Crystal record: VPb2I6 (C2/m)

VPb2I6 was built from VSn2I6 (C2/m) by replacing Sn by Pb.

The geometry is from r2SCAN+rVV10 (our DFT code, 500 eV cutoff) under symmetry constraints. Single-point runs followed with the hybrid HSE06 (our DFT code).

Computing times, on virtual CPUs of a shared AMD EPYC server
Method | k-points | One run
r2SCAN+rVV10 (our DFT code) | 6×6×3 | 59 s on 4 CPUs
r2SCAN+rVV10 (VASP) | 6×6×3 | not given
r2SCAN (VASP) | 6×6×3 | not given
HSE06 (our DFT code) | 3×3×1 | 54 s on 2 CPUs
LC-ωPBE (our DFT code) | 3×3×1 | 76 s on 2 CPUs
PBEsol+DMFT (w2dynamics) | 8×8×4 | not given
One run is the wall time to compute the 9-atom cell from scratch, at fixed geometry with those k-points, plus any analysis of its bands, orbitals and charges, which differs between methods. DMFT's k-points and times are for primitive cells, which can have fewer atoms, and one run covers its bands and all the iterations of its loop.

Spin-orbit coupling is left out of the properties listed below, though the crystal holds I and Pb. The formation energy's elemental references include the I2 molecule. Bulk VPb2I6 was computed with parallel spins. At its relaxed geometry under rVV10, the lower of two antiparallel starts ends within 15 meV per magnetic atom, so the true order is left open.

data_VPb2I6
_symmetry_space_group_name_H-M 'C2/m'
_symmetry_Int_Tables_number 12
_cell_length_a 16.269
_cell_length_b 4.334
_cell_length_c 10.376
_cell_angle_alpha 90
_cell_angle_beta 103.47
_cell_angle_gamma 90
loop_
_atom_site_label
_atom_site_fract_x
_atom_site_fract_y
_atom_site_fract_z
V1 0 0 0
Pb1 0.6654 0 0.3315
I1 0.0164 0 0.2822
I2 0.3136 0 0.3491
I3 0.6219 0 0.0157

Property | Method and value
Band gap (eV) | r2SCAN+rVV10 gives 1.90, HSE06 gives 2.80
Formation energy (eV/atom) | r2SCAN+rVV10 gives −1.019
Spin moment per atom (μB) | r2SCAN+rVV10 gives 0.33, HSE06 gives 0.33
Volume per atom (Å³) | r2SCAN+rVV10 gives 39.53

In r2SCAN+rVV10 the valence edge is mainly V d and I p; the conduction edge is mainly V d. LC-ωPBE typically makes a semiconductor's gap 4.5 eV too wide. The hybrid LC-ωPBE in our DFT code disagrees on the band gap, giving 6.84 eV. LDA in the program GPAW disagrees on the band gap, giving 0.63 eV. Dynamical mean-field theory (PBEsol+DMFT in w2dynamics; U = 5.8 eV and J = 0.64 eV on V d; a static U of 3 eV on I p) describes the paramagnet at 600 K. Such results depend on U and J, and a gap is typically 0.6 eV off. The paramagnet is an insulator, whose states are 79% V d just below the gap and 20% just above. It has a gap of about 2.2 eV and unscreened d moments of up to 3.0 μB.

At 0 K, r2SCAN+rVV10 finds no imaginary vibration at the zone centre.